Relaxed structures: Mg4SeTe3

Biaxial strain was applied to Mg4SeTe3 in the (0001) plane. Positive strain is tensile. Indices refer to the conventional cell of the ordered crystal (P3m1). The atoms and the rest of the lattice relaxed, so that the only stress is the imposed one.

Mg4SeTe3 (P3m1), -0.75% biaxial strain in the (0001) plane, relaxed in PBE:
{"group": "P3m1", "cell": {"a": 4.487, "c": 14.773}, "sites": [["Mg", "1b", "1/3", "2/3", 0.5133], ["Mg", "1b", "1/3", "2/3", 0.9942], ["Mg", "1c", "2/3", "1/3", 0.2534], ["Mg", "1c", "2/3", "1/3", 0.735], ["Se", "1b", "1/3", "2/3", 0.6887], ["Te", "1b", "1/3", "2/3", 0.1851], ["Te", "1c", "2/3", "1/3", 0.4443], ["Te", "1c", "2/3", "1/3", 0.926]]}

Mg4SeTe3 (P3m1), +0.75% biaxial strain in the (0001) plane, relaxed in PBE:
{"group": "P3m1", "cell": {"a": 4.555, "c": 14.584}, "sites": [["Mg", "1b", "1/3", "2/3", 0.5123], ["Mg", "1b", "1/3", "2/3", 0.9926], ["Mg", "1c", "2/3", "1/3", 0.2521], ["Mg", "1c", "2/3", "1/3", 0.7335], ["Se", "1b", "1/3", "2/3", 0.6899], ["Te", "1b", "1/3", "2/3", 0.1865], ["Te", "1c", "2/3", "1/3", 0.4459], ["Te", "1c", "2/3", "1/3", 0.9273]]}

Mg4SeTe3 (P3m1), +1.5% biaxial strain in the (0001) plane, relaxed in PBE:
{"group": "P3m1", "cell": {"a": 4.589, "c": 14.488}, "sites": [["Mg", "1b", "1/3", "2/3", 0.5118], ["Mg", "1b", "1/3", "2/3", 0.9918], ["Mg", "1c", "2/3", "1/3", 0.2514], ["Mg", "1c", "2/3", "1/3", 0.7327], ["Se", "1b", "1/3", "2/3", 0.6905], ["Te", "1b", "1/3", "2/3", 0.1872], ["Te", "1c", "2/3", "1/3", 0.4467], ["Te", "1c", "2/3", "1/3", 0.9279]]}

Mg4SeTe3 (P3m1), +1.5% biaxial strain in the (0001) plane, other dimensions held, relaxed in PBE:
{"group": "P3m1", "cell": {"a": 4.589, "c": 14.679}, "sites": [["Mg", "1b", "1/3", "2/3", 0.5121], ["Mg", "1b", "1/3", "2/3", 0.9927], ["Mg", "1c", "2/3", "1/3", 0.252], ["Mg", "1c", "2/3", "1/3", 0.7338], ["Se", "1b", "1/3", "2/3", 0.6895], ["Te", "1b", "1/3", "2/3", 0.1866], ["Te", "1c", "2/3", "1/3", 0.4459], ["Te", "1c", "2/3", "1/3", 0.9275]]}
